Relaxed structures: MnC2O6

Sheets with different numbers of (0001) layers were taken from layered MnC2O6, stacked as in the bulk. Indices refer to the conventional cell of the ordered crystal (R-3). Each sheet stands free in vacuum, and its atoms and in-plane lattice relaxed.

MnC2O6 (R-3), spin-polarized, relaxed in r2SCAN+rVV10:
{"group": "R-3", "cell": {"a": 4.541, "c": 15.034}, "sites": [["C", "6c", 0, 0, 0.2621], ["Mn", "3a", 0, 0, 0], ["O", "18f", 0.0318, 0.2967, 0.7392]]}

MnC2O6 (R-3), spin-polarized, relaxed in rVV10:
{"group": "R-3", "cell": {"a": 4.607, "c": 15.205}, "sites": [["C", "6c", 0, 0, 0.2618], ["Mn", "3a", 0, 0, 0], ["O", "18f", 0.0331, 0.737, 0.7396]]}

A sheet of MnC2O6 (R-3), 1 layer, spin-polarized, relaxed in r2SCAN+rVV10:
9
Lattice="4.5537 0 0 -2.2768 3.9436 0 0 0 15.2178" pbc="T T F"
O 1.526 0.277 6.52
O 3.551 1.183 6.52
C 2.277 1.315 6.544
O 1.754 2.484 6.52
Mn 0 0 7.609
O 0.523 1.46 8.698
C 0 2.629 8.673
O -1.274 2.761 8.698
O 0.751 3.666 8.698

A sheet of MnC2O6 (R-3), 1 layer, spin-polarized, relaxed in rVV10:
9
Lattice="4.6205 0 0 -2.3103 4.0015 0 0 0 15.2178" pbc="T T F"
O 1.546 0.289 6.501
O 3.597 1.194 6.501
C 2.31 1.334 6.525
O 1.788 2.518 6.501
Mn 0 0 7.609
O 0.523 1.483 8.717
C 0 2.668 8.693
O -1.287 2.807 8.717
O 0.764 3.712 8.717

A sheet of MnC2O6 (R-3), 2 layers, spin-polarized, relaxed in r2SCAN+rVV10:
18
Lattice="4.5472 0 0 -2.2736 3.938 0 0 0 20.2862" pbc="T T F"
O 1.525 0.274 6.54
O 3.548 1.184 6.54
O 1.748 2.481 6.54
C 2.274 1.313 6.565
Mn 0 0 7.629
O 0.526 1.457 8.721
C 0 2.625 8.7
O -1.275 2.753 8.721
O 0.748 3.665 8.721
C 0 0 11.586
O -0.526 1.168 11.566
O 1.525 2.898 11.566
O -0.999 3.81 11.566
Mn 0 2.625 12.657
O 2.799 0.145 13.746
C 2.274 1.313 13.722
O 1 1.442 13.746
O 3.023 2.351 13.746

A sheet of MnC2O6 (R-3), 2 layers, spin-polarized, relaxed in rVV10:
18
Lattice="4.6147 0 0 -2.3074 3.9965 0 0 0 20.2862" pbc="T T F"
O 1.546 0.285 6.489
O 3.595 1.196 6.489
C 2.307 1.332 6.513
O 1.782 2.515 6.489
Mn 0 0 7.597
O 0.527 1.481 8.707
C 0 2.664 8.687
O -1.288 2.8 8.707
O 0.761 3.712 8.707
C 0 0 11.6
O -0.527 1.183 11.579
O 1.546 2.949 11.579
O -1.02 3.861 11.579
Mn 0 2.664 12.689
O 2.833 0.149 13.797
C 2.307 1.332 13.773
O 1.02 1.468 13.797
O 3.069 2.379 13.797

A sheet of MnC2O6 (R-3), 4 layers, spin-polarized, relaxed in r2SCAN+rVV10:
36
Lattice="4.5432 0 0 -2.2716 3.9346 0 0 0 30.423" pbc="T T F"
O 1.524 0.272 6.579
O 3.546 1.183 6.579
C 2.272 1.312 6.603
O 1.745 2.479 6.579
Mn 0 0 7.669
C 0 2.623 8.741
O 0.528 1.456 8.761
O -1.275 2.75 8.761
O 0.747 3.664 8.761
C 0 0 11.625
O -0.528 1.167 11.604
O 1.525 2.894 11.604
O -0.997 3.808 11.604
Mn 0 2.623 12.695
O 2.799 0.144 13.786
C 2.272 1.312 13.765
O 0.997 1.438 13.786
O 3.019 2.352 13.786
O -0.747 1.582 16.637
O 1.275 2.496 16.637
O -0.528 3.79 16.637
C 0 2.623 16.658
Mn 2.272 1.312 17.728
C 0 0 18.798
O 3.268 0.127 18.819
O 0.747 1.041 18.819
O 2.799 2.767 18.819
O 1.524 0.271 21.662
O 3.546 1.185 21.662
C 2.272 1.312 21.682
O 1.744 2.479 21.662
Mn 0 0 22.754
O 0.526 1.456 23.844
C 0 2.623 23.82
O -1.274 2.751 23.844
O 0.748 3.663 23.844

A sheet of MnC2O6 (R-3), 4 layers, spin-polarized, relaxed in rVV10:
36
Lattice="4.6108 0 0 -2.3054 3.9931 0 0 0 30.423" pbc="T T F"
O 1.545 0.284 6.489
O 3.593 1.196 6.489
C 2.305 1.331 6.512
O 1.779 2.513 6.489
Mn 0 0 7.597
O 0.528 1.48 8.707
C 0 2.662 8.687
O -1.288 2.796 8.707
O 0.76 3.71 8.707
C 0 0 11.589
O -0.528 1.182 11.568
O 1.546 2.944 11.568
O -1.017 3.86 11.568
Mn 0 2.662 12.676
O 2.834 0.149 13.784
C 2.305 1.331 13.763
O 1.018 1.464 13.784
O 3.065 2.38 13.784
O -0.759 1.613 16.639
O 1.288 2.529 16.639
O -0.528 3.844 16.639
C 0 2.662 16.66
Mn 2.305 1.331 17.747
C 0 0 18.834
O 3.323 0.133 18.855
O 0.759 1.049 18.855
O 2.834 2.811 18.855
O 1.545 0.283 21.716
O 3.593 1.197 21.716
C 2.305 1.331 21.736
O 1.778 2.513 21.716
Mn 0 0 22.826
O 0.526 1.48 23.934
C 0 2.662 23.91
O -1.287 2.797 23.934
O 0.761 3.709 23.934
